Relaxed structures: C32H22CuN8O4S4

Hydrostatic pressure was applied to C32H22CuN8O4S4. The atoms and the lattice relaxed at each pressure.

C32H22CuN8O4S4 (P1), spin-polarized, relaxed in rVV10:
71
Lattice="6.7706 0.0892 -0.0954 2.1731 10.1994 -0.1617 0.8081 3.2204 11.3753" pbc="T T T"
C 3.471 4.404 0.008
N 5.052 6.175 0.163
C 2.901 10.255 0.247
H 6.913 6.97 0.697
H 6.516 9.347 0.737
C 2.687 5.015 0.988
C 4.294 6.799 1.101
H 1.767 4.539 1.327
N 3.034 9.847 1.336
C 3.102 6.236 1.526
H 4.688 7.735 1.488
H 5.342 1.35 1.817
O 7.134 3.034 1.966
H 2.496 6.761 2.264
H 5.388 10.503 2.45
N 6.262 3.751 2.511
C 4.709 1.843 2.552
O 6.359 4.996 2.608
N 6.846 8.171 2.824
C 3.53 1.267 3.011
C 5.068 3.101 3.051
H 3.388 9.102 3.316
H 0.806 1.057 3.59
C 7.068 7.838 3.925
C 2.745 1.916 3.979
C 4.321 3.762 4.027
C 1.449 1.29 4.446
H 4.67 4.711 4.429
C 3.688 9.024 4.36
C 3.16 3.15 4.5
H 3.745 6.888 4.496
C 3.881 7.826 5.031
N 3.85 10.203 5.012
H 0.901 1.948 5.13
H 2.578 3.645 5.276
C 7.326 7.428 5.255
S 7.277 5.722 5.586
N 7.546 10.893 5.624
C 7.565 9.756 5.907
C 7.579 8.379 6.24
C 4.194 10.242 6.328
C 4.226 7.839 6.384
H 4.27 11.235 6.77
H 4.368 6.907 6.925
C 4.373 9.067 7.035
O 4.167 4.657 7.152
H 4.313 2.262 7.363
S 0.967 3.287 7.78
Cu 7.796 5.661 7.822
S 7.937 7.94 7.888
H 4.59 9.119 8.099
C 6.615 12.47 8.28
N 4.495 4.726 8.351
H 6.679 10.33 8.493
O 4.76 5.804 8.927
C 6.727 11.29 9.006
C 4.574 3.483 9.122
C 1.193 2.814 9.438
C 3.377 11.626 9.561
N 3.397 10.477 9.784
S 1.408 5.463 10.188
H 6.116 7.793 10.219
C 6.973 11.32 10.388
C 4.814 3.548 10.495
C 1.368 3.741 10.461
H 7.7 9.294 10.523
H 3.97 6.695 10.91
H 4.932 4.514 10.981
C 5.463 8.224 10.978
C 7.098 12.553 11.047
C 7.167 10.024 11.143
